Relaxed structures: ScAgCr2O8

In ScAgCr2O8, one Cr atom in 6 (site 2 of 2) was replaced by V, Nb or W. All runs used one cell of 36 atoms, in which the atoms and the lattice relaxed.

ScAgCr2O8 (I-4m2), relaxed in r2SCAN+rVV10:
{"group": "I-4m2", "cell": {"a": 6.936, "c": 6.076}, "sites": [["Ag", "2a", 0, 0, 0], ["Cr", "2b", 0, 0, 0.5], ["Cr", "2d", 0, 0.5, 0.75], ["O", "8i", 0, 0.1972, 0.3491], ["O", "8i", 0, 0.3199, 0.9272], ["Sc", "2c", 0, 0.5, 0.25]]}

V substituting for Cr (site 2 of 2) in ScAgCr2O8 (I-4m2), 1 in 6, spin-polarized, relaxed in r2SCAN:
{"group": "I-4m2", "cell": {"a": 6.922, "c": 18.446}, "sites": [["Ag", "2a", 0, 0, 0], ["Ag", "4e", 0, 0, 0.3306], ["Cr", "2b", 0, 0, 0.5], ["Cr", "4e", 0, 0, 0.1658], ["Cr", "4f", 0, 0.5, 0.0847], ["O", "8i", 0, 0.1954, 0.8846], ["O", "8i", 0, 0.1967, 0.2162], ["O", "8i", 0, 0.1971, 0.5497], ["O", "8i", 0, 0.3179, 0.6867], ["O", "8i", 0, 0.3187, 0.0277], ["O", "8i", 0, 0.3191, 0.3561], ["Sc", "2c", 0, 0.5, 0.25], ["Sc", "4f", 0, 0.5, 0.5874], ["V", "2d", 0, 0.5, 0.75]]}

V substituting for Cr (site 2 of 2) in ScAgCr2O8 (I-4m2), 1 in 6, spin-polarized, relaxed in PBEsol:
{"group": "I-4m2", "cell": {"a": 6.892, "c": 18.349}, "sites": [["Ag", "2a", 0, 0, 0], ["Ag", "4e", 0, 0, 0.3301], ["Cr", "2b", 0, 0, 0.5], ["Cr", "4e", 0, 0, 0.166], ["Cr", "4f", 0, 0.5, 0.0843], ["O", "8i", 0, 0.1968, 0.8846], ["O", "8i", 0, 0.1986, 0.5499], ["O", "8i", 0, 0.1988, 0.2163], ["O", "8i", 0, 0.3167, 0.6863], ["O", "8i", 0, 0.3175, 0.0265], ["O", "8i", 0, 0.3181, 0.3561], ["Sc", "2c", 0, 0.5, 0.25], ["Sc", "4f", 0, 0.5, 0.5867], ["V", "2d", 0, 0.5, 0.75]]}

V substituting for Cr (site 2 of 2) in ScAgCr2O8 (I-4m2), 1 in 6, spin-polarized, relaxed in r2SCAN+rVV10:
{"group": "I-4m2", "cell": {"a": 6.888, "c": 18.406}, "sites": [["Ag", "2a", 0, 0, 0], ["Ag", "4e", 0, 0, 0.3304], ["Cr", "2b", 0, 0, 0.5], ["Cr", "4e", 0, 0, 0.166], ["Cr", "4f", 0, 0.5, 0.0844], ["O", "8i", 0, 0.1958, 0.8847], ["O", "8i", 0, 0.1977, 0.5499], ["O", "8i", 0, 0.1977, 0.2164], ["O", "8i", 0, 0.317, 0.6866], ["O", "8i", 0, 0.318, 0.027], ["O", "8i", 0, 0.3183, 0.3565], ["Sc", "2c", 0, 0.5, 0.25], ["Sc", "4f", 0, 0.5, 0.5869], ["V", "2d", 0, 0.5, 0.75]]}

Nb substituting for Cr (site 2 of 2) in ScAgCr2O8 (I-4m2), 1 in 6, spin-polarized, relaxed in r2SCAN:
{"group": "I-4m2", "cell": {"a": 6.938, "c": 18.65}, "sites": [["Ag", "2a", 0, 0, 0], ["Ag", "4e", 0, 0, 0.332], ["Cr", "2b", 0, 0, 0.5], ["Cr", "4e", 0, 0, 0.1654], ["Cr", "4f", 0, 0.5, 0.0854], ["Nb", "2d", 0, 0.5, 0.75], ["O", "8i", 0, 0.1952, 0.2163], ["O", "8i", 0, 0.1952, 0.8843], ["O", "8i", 0, 0.1976, 0.5484], ["O", "8i", 0, 0.3106, 0.6803], ["O", "8i", 0, 0.3193, 0.0284], ["O", "8i", 0, 0.3202, 0.356], ["Sc", "2c", 0, 0.5, 0.25], ["Sc", "4f", 0, 0.5, 0.5829]]}

Nb substituting for Cr (site 2 of 2) in ScAgCr2O8 (I-4m2), 1 in 6, spin-polarized, relaxed in PBEsol:
{"group": "I-4m2", "cell": {"a": 6.905, "c": 18.555}, "sites": [["Ag", "2a", 0, 0, 0], ["Ag", "4e", 0, 0, 0.3317], ["Cr", "2b", 0, 0, 0.5], ["Cr", "4e", 0, 0, 0.1652], ["Cr", "4f", 0, 0.5, 0.0853], ["Nb", "2d", 0, 0.5, 0.75], ["O", "8i", 0, 0.1967, 0.2162], ["O", "8i", 0, 0.1971, 0.8846], ["O", "8i", 0, 0.1993, 0.5485], ["O", "8i", 0, 0.309, 0.6802], ["O", "8i", 0, 0.318, 0.0277], ["O", "8i", 0, 0.3192, 0.3555], ["Sc", "2c", 0, 0.5, 0.25], ["Sc", "4f", 0, 0.5, 0.5823]]}

Nb substituting for Cr (site 2 of 2) in ScAgCr2O8 (I-4m2), 1 in 6, spin-polarized, relaxed in r2SCAN+rVV10:
{"group": "I-4m2", "cell": {"a": 6.904, "c": 18.604}, "sites": [["Ag", "2a", 0, 0, 0], ["Ag", "4e", 0, 0, 0.3319], ["Cr", "2b", 0, 0, 0.5], ["Cr", "4e", 0, 0, 0.1653], ["Cr", "4f", 0, 0.5, 0.0853], ["Nb", "2d", 0, 0.5, 0.75], ["O", "8i", 0, 0.1958, 0.2163], ["O", "8i", 0, 0.1959, 0.8846], ["O", "8i", 0, 0.1983, 0.5485], ["O", "8i", 0, 0.3097, 0.6803], ["O", "8i", 0, 0.3185, 0.0281], ["O", "8i", 0, 0.3194, 0.356], ["Sc", "2c", 0, 0.5, 0.25], ["Sc", "4f", 0, 0.5, 0.5825]]}

W substituting for Cr (site 2 of 2) in ScAgCr2O8 (I-4m2), 1 in 6, relaxed in r2SCAN:
{"group": "I-4m2", "cell": {"a": 7.011, "c": 18.439}, "sites": [["Ag", "2a", 0, 0, 0], ["Ag", "4e", 0, 0, 0.3347], ["Cr", "2b", 0, 0, 0.5], ["Cr", "4e", 0, 0, 0.165], ["Cr", "4f", 0, 0.5, 0.0851], ["O", "8i", 0, 0.1936, 0.2159], ["O", "8i", 0, 0.1968, 0.5487], ["O", "8i", 0, 0.1971, 0.8841], ["O", "8i", 0, 0.3123, 0.6853], ["O", "8i", 0, 0.322, 0.0259], ["O", "8i", 0, 0.3225, 0.3563], ["Sc", "2c", 0, 0.5, 0.25], ["Sc", "4f", 0, 0.5, 0.578], ["W", "2d", 0, 0.5, 0.75]]}

W substituting for Cr (site 2 of 2) in ScAgCr2O8 (I-4m2), 1 in 6, relaxed in PBEsol:
{"group": "I-4m2", "cell": {"a": 6.979, "c": 18.342}, "sites": [["Ag", "2a", 0, 0, 0], ["Ag", "4e", 0, 0, 0.3349], ["Cr", "2b", 0, 0, 0.5], ["Cr", "4e", 0, 0, 0.1646], ["Cr", "4f", 0, 0.5, 0.0853], ["O", "8i", 0, 0.1948, 0.2159], ["O", "8i", 0, 0.1986, 0.5487], ["O", "8i", 0, 0.1993, 0.8844], ["O", "8i", 0, 0.3106, 0.685], ["O", "8i", 0, 0.3208, 0.0257], ["O", "8i", 0, 0.3213, 0.3555], ["Sc", "2c", 0, 0.5, 0.25], ["Sc", "4f", 0, 0.5, 0.5778], ["W", "2d", 0, 0.5, 0.75]]}

W substituting for Cr (site 2 of 2) in ScAgCr2O8 (I-4m2), 1 in 6, relaxed in r2SCAN+rVV10:
{"group": "I-4m2", "cell": {"a": 6.973, "c": 18.402}, "sites": [["Ag", "2a", 0, 0, 0], ["Ag", "4e", 0, 0, 0.3348], ["Cr", "2b", 0, 0, 0.5], ["Cr", "4e", 0, 0, 0.1649], ["Cr", "4f", 0, 0.5, 0.0851], ["O", "8i", 0, 0.1942, 0.2161], ["O", "8i", 0, 0.1975, 0.5488], ["O", "8i", 0, 0.1981, 0.8842], ["O", "8i", 0, 0.3114, 0.6852], ["O", "8i", 0, 0.3209, 0.0259], ["O", "8i", 0, 0.3216, 0.3562], ["Sc", "2c", 0, 0.5, 0.25], ["Sc", "4f", 0, 0.5, 0.5781], ["W", "2d", 0, 0.5, 0.75]]}
